Relaxed structures: In6Ga

One point defect at a time was put into In6Ga: Ga vacancy; In-on-Ga antisite; H interstitial. The perfect cell has 28 atoms. Its lattice was held, and the atoms relaxed.

In6Ga (C2/m), relaxed in PBEsol:
{"group": "C2/m", "cell": {"a": 10.51, "b": 4.801, "c": 6.813, "beta": 94.58}, "sites": [["Ga", "2a", 0, 0, 0], ["In", "4i", 0.0609, 0.5, 0.7279], ["In", "4i", 0.1427, 0, 0.4193], ["In", "4i", 0.2273, 0.5, 0.1439]]}

In6Ga (C2/m), relaxed in r2SCAN:
{"group": "C2/m", "cell": {"a": 10.625, "b": 4.834, "c": 6.876, "beta": 94.71}, "sites": [["Ga", "2a", 0, 0, 0], ["In", "4i", 0.058, 0.5, 0.7311], ["In", "4i", 0.1425, 0, 0.417], ["In", "4i", 0.2319, 0.5, 0.1463]]}

A neutral Ga vacancy in In6Ga (C2/m), 28-atom cell, relaxed in PBEsol:
{"group": "C2/m", "cell": {"a": 13.626, "b": 9.603, "c": 10.51, "beta": 94.58}, "sites": [["Ga", "2b", 0, 0.5, 0], ["Ga", "4h", 0, 0.251, 0.5], ["In", "4i", 0.074, 0, 0.7338], ["In", "4i", 0.0746, 0.5, 0.7357], ["In", "4i", 0.1324, 0.5, 0.4393], ["In", "4i", 0.1349, 0, 0.4453], ["In", "4i", 0.2047, 0, 0.1383], ["In", "4i", 0.2067, 0.5, 0.1428], ["In", "8j", 0.0697, 0.245, 0.2283], ["In", "8j", 0.134, 0.2444, 0.9425], ["In", "8j", 0.2115, 0.2519, 0.6446]]}

A neutral Ga vacancy in In6Ga (C2/m), 28-atom cell, relaxed in r2SCAN:
{"group": "C2/m", "cell": {"a": 13.752, "b": 9.668, "c": 10.625, "beta": 94.71}, "sites": [["Ga", "2b", 0, 0.5, 0], ["Ga", "4h", 0, 0.258, 0.5], ["In", "4i", 0.0722, 0.5, 0.7406], ["In", "4i", 0.0811, 0, 0.7396], ["In", "4i", 0.1309, 0, 0.4526], ["In", "4i", 0.1325, 0.5, 0.4393], ["In", "4i", 0.2009, 0.5, 0.147], ["In", "4i", 0.2083, 0, 0.1332], ["In", "8j", 0.07, 0.2356, 0.2323], ["In", "8j", 0.1321, 0.245, 0.9458], ["In", "8j", 0.2112, 0.2574, 0.6438]]}

A neutral In-on-Ga antisite in In6Ga (C2/m), 28-atom cell, relaxed in PBEsol:
{"group": "C2/m", "cell": {"a": 13.626, "b": 9.603, "c": 10.51, "beta": 94.58}, "sites": [["Ga", "2b", 0, 0.5, 0], ["Ga", "4h", 0, 0.2495, 0.5], ["In", "2a", 0, 0, 0], ["In", "4i", 0.0692, 0.5, 0.7215], ["In", "4i", 0.072, 0, 0.7188], ["In", "4i", 0.1373, 0, 0.4346], ["In", "4i", 0.1379, 0.5, 0.438], ["In", "4i", 0.2121, 0.5, 0.144], ["In", "4i", 0.2138, 0, 0.1461], ["In", "8j", 0.0726, 0.2515, 0.226], ["In", "8j", 0.1385, 0.2559, 0.9359], ["In", "8j", 0.2089, 0.2497, 0.6407]]}

A neutral In-on-Ga antisite in In6Ga (C2/m), 28-atom cell, relaxed in r2SCAN:
{"group": "C2/m", "cell": {"a": 13.752, "b": 9.668, "c": 10.625, "beta": 94.71}, "sites": [["Ga", "2b", 0, 0.5, 0], ["Ga", "4h", 0, 0.2497, 0.5], ["In", "2a", 0, 0, 0], ["In", "4i", 0.0694, 0.5, 0.7239], ["In", "4i", 0.0735, 0, 0.7216], ["In", "4i", 0.1355, 0, 0.4359], ["In", "4i", 0.1371, 0.5, 0.4396], ["In", "4i", 0.2111, 0.5, 0.1447], ["In", "4i", 0.2137, 0, 0.1462], ["In", "8j", 0.0733, 0.2509, 0.2288], ["In", "8j", 0.1378, 0.257, 0.9377], ["In", "8j", 0.2081, 0.25, 0.64]]}

A neutral H interstitial in In6Ga (C2/m), 28-atom cell, relaxed in PBEsol:
29
Lattice="2.0395 4.8014 -6.5004 2.0395 -4.8014 -6.5004 -10.2469 0 -2.3349" pbc="T T T"
In 1.07 -0.01 -12.719
In -2.165 -0.005 -12.621
In -5.492 0.06 -12.177
In -3.698 2.419 -10.772
In -3.665 -2.394 -10.712
In -6.953 -2.33 -10.502
In -7.051 2.377 -10.473
In 1.463 -0.013 -9.571
In -1.891 0.016 -9.387
In -5.08 0.051 -9.05
Ga -8.143 4.586 -8.55
In -0.053 -2.394 -8.056
In 0.015 2.402 -7.983
Ga -3.13 -2.373 -7.688
Ga -3.089 2.377 -7.72
In -6.185 -2.41 -7.423
In -6.2 2.403 -7.325
Ga 2.04 -0.042 -6.511
In -1.08 -0.013 -6.312
In -4.273 0 -5.978
In -7.632 -0.049 -5.789
In 0.863 -2.441 -4.965
In 0.803 2.287 -4.831
In -2.465 -2.441 -4.655
In -2.466 2.403 -4.682
In -0.656 -0.094 -3.171
In -3.958 -0.005 -2.763
In -7.166 -0.015 -2.673
H 0.015 0.711 -1.209
